Relaxed structures: Na2ScSbS4

In Na2ScSbS4, every Sb atom was replaced by P, As or Bi. Each began in the structure of Na2ScSbS4, and the atoms and the lattice relaxed within its symmetry.

Na2ScSbS4 (P2/m), relaxed in r2SCAN+D3(BJ)-ATM (our DFT code):
{"group": "P2/m", "cell": {"a": 6.733, "b": 3.837, "c": 6.889, "beta": 108.57}, "sites": [["Na", "1a", 0, 0, 0], ["Na", "1e", 0.5, 0.5, 0], ["S", "2m", 0.2298, 0, 0.7204], ["S", "2n", 0.2435, 0.5, 0.2719], ["Sb", "1g", 0.5, 0, 0.5], ["Sc", "1f", 0, 0.5, 0.5]]}

Na2ScPS4 (P2/m), unstable to distortion according to a learned potential, relaxed in PBEsol (our DFT code):
{"group": "P2/m", "cell": {"a": 6.395, "b": 3.648, "c": 6.83, "beta": 107.82}, "sites": [["Na", "1a", 0, 0, 0], ["Na", "1e", 0.5, 0.5, 0], ["P", "1g", 0.5, 0, 0.5], ["S", "2m", 0.2492, 0, 0.7102], ["S", "2n", 0.2746, 0.5, 0.2947], ["Sc", "1f", 0, 0.5, 0.5]]}

Na2ScPS4 (P2/m), unstable to distortion according to a learned potential, relaxed in LDA (VASP):
{"group": "P2/m", "cell": {"a": 6.349, "b": 3.618, "c": 6.724, "beta": 107.94}, "sites": [["Na", "1a", 0, 0, 0], ["Na", "1e", 0.5, 0.5, 0], ["P", "1g", 0.5, 0, 0.5], ["S", "2m", 0.2496, 0, 0.7129], ["S", "2n", 0.273, 0.5, 0.2916], ["Sc", "1f", 0, 0.5, 0.5]]}

Na2ScPS4 (P2/m), unstable to distortion according to a learned potential, relaxed in r2SCAN+D3(BJ)-ATM (our DFT code):
{"group": "P2/m", "cell": {"a": 6.419, "b": 3.671, "c": 6.811, "beta": 108.02}, "sites": [["Na", "1a", 0, 0, 0], ["Na", "1e", 0.5, 0.5, 0], ["P", "1g", 0.5, 0, 0.5], ["S", "2m", 0.2484, 0, 0.7139], ["S", "2n", 0.2716, 0.5, 0.2904], ["Sc", "1f", 0, 0.5, 0.5]]}

Na2ScPS4 (P2/m), unstable to distortion according to a learned potential, relaxed in HSE06 (our DFT code):
{"group": "P2/m", "cell": {"a": 6.422, "b": 3.673, "c": 6.881, "beta": 107.87}, "sites": [["Na", "1a", 0, 0, 0], ["Na", "1e", 0.5, 0.5, 0], ["P", "1g", 0.5, 0, 0.5], ["S", "2m", 0.2486, 0, 0.7103], ["S", "2n", 0.2744, 0.5, 0.2949], ["Sc", "1f", 0, 0.5, 0.5]]}

Na2ScAsS4 (P2/m), relaxed in PBEsol (our DFT code):
{"group": "P2/m", "cell": {"a": 6.491, "b": 3.716, "c": 6.876, "beta": 108.06}, "sites": [["As", "1g", 0.5, 0, 0.5], ["Na", "1a", 0, 0, 0], ["Na", "1e", 0.5, 0.5, 0], ["S", "2m", 0.2401, 0, 0.7141], ["S", "2n", 0.2622, 0.5, 0.2858], ["Sc", "1f", 0, 0.5, 0.5]]}

Na2ScAsS4 (P2/m), relaxed in LDA (VASP):
{"group": "P2/m", "cell": {"a": 6.44, "b": 3.684, "c": 6.766, "beta": 108.19}, "sites": [["As", "1g", 0.5, 0, 0.5], ["Na", "1a", 0, 0, 0], ["Na", "1e", 0.5, 0.5, 0], ["S", "2m", 0.2407, 0, 0.717], ["S", "2n", 0.2608, 0.5, 0.2825], ["Sc", "1f", 0, 0.5, 0.5]]}

Na2ScAsS4 (P2/m), relaxed in r2SCAN+D3(BJ)-ATM (our DFT code):
{"group": "P2/m", "cell": {"a": 6.512, "b": 3.733, "c": 6.851, "beta": 108.24}, "sites": [["As", "1g", 0.5, 0, 0.5], ["Na", "1a", 0, 0, 0], ["Na", "1e", 0.5, 0.5, 0], ["S", "2m", 0.2407, 0, 0.7173], ["S", "2n", 0.2609, 0.5, 0.2825], ["Sc", "1f", 0, 0.5, 0.5]]}

Na2ScAsS4 (P2/m), relaxed in HSE06 (our DFT code):
{"group": "P2/m", "cell": {"a": 6.522, "b": 3.74, "c": 6.926, "beta": 108.09}, "sites": [["As", "1g", 0.5, 0, 0.5], ["Na", "1a", 0, 0, 0], ["Na", "1e", 0.5, 0.5, 0], ["S", "2m", 0.2402, 0, 0.7138], ["S", "2n", 0.263, 0.5, 0.2867], ["Sc", "1f", 0, 0.5, 0.5]]}

Na2ScBiS4 (P2/m), relaxed in PBEsol (our DFT code):
{"group": "P2/m", "cell": {"a": 6.783, "b": 3.865, "c": 6.968, "beta": 108.58}, "sites": [["Bi", "1g", 0.5, 0, 0.5], ["Na", "1a", 0, 0, 0], ["Na", "1e", 0.5, 0.5, 0], ["S", "2m", 0.2231, 0, 0.719], ["S", "2n", 0.2358, 0.5, 0.2696], ["Sc", "1f", 0, 0.5, 0.5]]}

Na2ScBiS4 (P2/m), relaxed in LDA (VASP):
{"group": "P2/m", "cell": {"a": 6.733, "b": 3.832, "c": 6.85, "beta": 108.74}, "sites": [["Bi", "1g", 0.5, 0, 0.5], ["Na", "1a", 0, 0, 0], ["Na", "1e", 0.5, 0.5, 0], ["S", "2m", 0.2235, 0, 0.7222], ["S", "2n", 0.2337, 0.5, 0.2656], ["Sc", "1f", 0, 0.5, 0.5]]}

Na2ScBiS4 (P2/m), relaxed in r2SCAN+D3(BJ)-ATM (our DFT code):
{"group": "P2/m", "cell": {"a": 6.805, "b": 3.88, "c": 6.936, "beta": 108.73}, "sites": [["Bi", "1g", 0.5, 0, 0.5], ["Na", "1a", 0, 0, 0], ["Na", "1e", 0.5, 0.5, 0], ["S", "2m", 0.2249, 0, 0.7221], ["S", "2n", 0.2361, 0.5, 0.2669], ["Sc", "1f", 0, 0.5, 0.5]]}

Na2ScBiS4 (P2/m), relaxed in HSE06 (our DFT code):
{"group": "P2/m", "cell": {"a": 6.819, "b": 3.892, "c": 7.024, "beta": 108.61}, "sites": [["Bi", "1g", 0.5, 0, 0.5], ["Na", "1a", 0, 0, 0], ["Na", "1e", 0.5, 0.5, 0], ["S", "2m", 0.2239, 0, 0.7183], ["S", "2n", 0.2374, 0.5, 0.2713], ["Sc", "1f", 0, 0.5, 0.5]]}

Na2ScAsS4 (P2/m), held on the lattice of Na2ScSbS4, relaxed in r2SCAN (our DFT code):
{"group": "P2/m", "cell": {"a": 6.762, "b": 3.855, "c": 6.949, "beta": 108.51}, "sites": [["As", "1g", 0.5, 0, 0.5], ["Na", "1a", 0, 0, 0], ["Na", "1e", 0.5, 0.5, 0], ["S", "2m", 0.2375, 0, 0.7109], ["S", "2n", 0.2625, 0.5, 0.2888], ["Sc", "1f", 0, 0.5, 0.5]]}

Na2ScAsS4 (P2/m), held on the lattice of Na2ScSbS4, relaxed in PBEsol (our DFT code):
{"group": "P2/m", "cell": {"a": 6.712, "b": 3.822, "c": 6.919, "beta": 108.41}, "sites": [["As", "1g", 0.5, 0, 0.5], ["Na", "1a", 0, 0, 0], ["Na", "1e", 0.5, 0.5, 0], ["S", "2m", 0.2377, 0, 0.7088], ["S", "2n", 0.2637, 0.5, 0.2909], ["Sc", "1f", 0, 0.5, 0.5]]}

Na2ScAsS4 (P2/m), held on the lattice of Na2ScSbS4, relaxed in LDA (VASP):
{"group": "P2/m", "cell": {"a": 6.661, "b": 3.789, "c": 6.8, "beta": 108.56}, "sites": [["As", "1g", 0.5, 0, 0.5], ["Na", "1a", 0, 0, 0], ["Na", "1e", 0.5, 0.5, 0], ["S", "2m", 0.2384, 0, 0.7118], ["S", "2n", 0.2622, 0.5, 0.2876], ["Sc", "1f", 0, 0.5, 0.5]]}

Na2ScAsS4 (P2/m), held on the lattice of Na2ScSbS4, relaxed in r2SCAN+D3(BJ)-ATM (our DFT code):
{"group": "P2/m", "cell": {"a": 6.733, "b": 3.837, "c": 6.889, "beta": 108.58}, "sites": [["As", "1g", 0.5, 0, 0.5], ["Na", "1a", 0, 0, 0], ["Na", "1e", 0.5, 0.5, 0], ["S", "2m", 0.2383, 0, 0.7127], ["S", "2n", 0.2621, 0.5, 0.287], ["Sc", "1f", 0, 0.5, 0.5]]}

Na2ScAsS4 (P2/m), held on the lattice of Na2ScSbS4, relaxed in HSE06 (our DFT code):
{"group": "P2/m", "cell": {"a": 6.746, "b": 3.849, "c": 6.977, "beta": 108.46}, "sites": [["As", "1g", 0.5, 0, 0.5], ["Na", "1a", 0, 0, 0], ["Na", "1e", 0.5, 0.5, 0], ["S", "2m", 0.2378, 0, 0.7085], ["S", "2n", 0.2644, 0.5, 0.2918], ["Sc", "1f", 0, 0.5, 0.5]]}
